Au2In2TeSe3 (C2)

This crystal was modelled from AgInTe2 (I-42d) by replacing 75% of the Te by Se in an ordered pattern, then replacing Ag by Au.

Our DFT code relaxed the cell in r2SCAN, with our DFT code's soft PAW datasets, plane waves to 500 eV, Gaussian smearing of 0.02 eV. A copy was also relaxed with the hybrid HSE06 (our DFT code) and PBEsol (our DFT code).

Computing times, on virtual CPUs of a shared AMD EPYC server
Method | k-points | One run
r2SCAN (our DFT code) | 6×6×6 | 2.1 min on 2 CPUs
r2SCAN (VASP) | 6×6×6 | not given
PBEsol (our DFT code) | 6×6×6 | 1.8 min on 1 CPU
LAK (VASP) | 6×6×6 | not given
SCAN+rVV10 (VASP) | 6×6×6 | not given
HSE06 (our DFT code) | 3×3×3 | 2.9 min on 1 CPU
B1WC (VASP) | 3×3×3 | not given
One run is the wall time to compute the 8-atom cell from scratch, at fixed geometry with those k-points, plus any analysis of its bands, orbitals and charges, which differs between methods. Semilocal runs correct the energies, forces and stresses of HSE06 (our DFT code) for a coarse k-mesh, and a single run's time leaves them out.

An atom moved by 0.9 Å as the cell relaxed, so its bonds may not be those that it was built with. A machine-learned potential finds that this structure, once disturbed, distorts and gains at least 36 meV per atom. Spin-orbit coupling is left out of the properties listed below, though the crystal holds Te. The HSE06 k-mesh is coarse, which can put its gap about 0.05 eV off.

The crystal is monoclinic (C2). Its primitive cell in extended XYZ format, in Å:
8
Lattice="-3.2801 3.1256 5.8539 3.0786 -3.1256 5.7587 3.2801 3.1256 -5.8539" pbc="T T T"
Au -1.137 3.048 2.943
Au -2.194 3.048 5.814
In 2.914 0.078 2.731
In 0.114 0.078 5.931
Te 1.514 1.846 4.331
Se 4.742 1.271 1.227
Se 1.615 1.863 -1.475
Se 1.566 4.396 1.581

In has 3 Se at 2.62 to 2.72 and 1 Te at 2.77 Å.

Property | r2SCAN | HSE06 | PBEsol
Band gap (eV) | 0.99 | 0.69 | 0.31
Formation energy (eV/atom) | −0.374 | −0.381 | −0.236
Volume per atom (Å³) | 28.84 | 29.09 | 26.88
Bulk modulus (GPa) | n/a | n/a | 26
Harmonic-mean electron mass (m_e) | 0.284 | n/a | 0.181
Harmonic-mean hole mass (m_e) | n/a | n/a | 0.66

In r2SCAN the gap is indirect; the valence edge is mainly Te p and Se p. The hybrid B1WC in the program VASP disagrees on the band gap, giving 1.42 eV.

At 0 K, r2SCAN finds no imaginary vibration at the zone centre, though HSE06 finds a vibration that is very soft or unstable.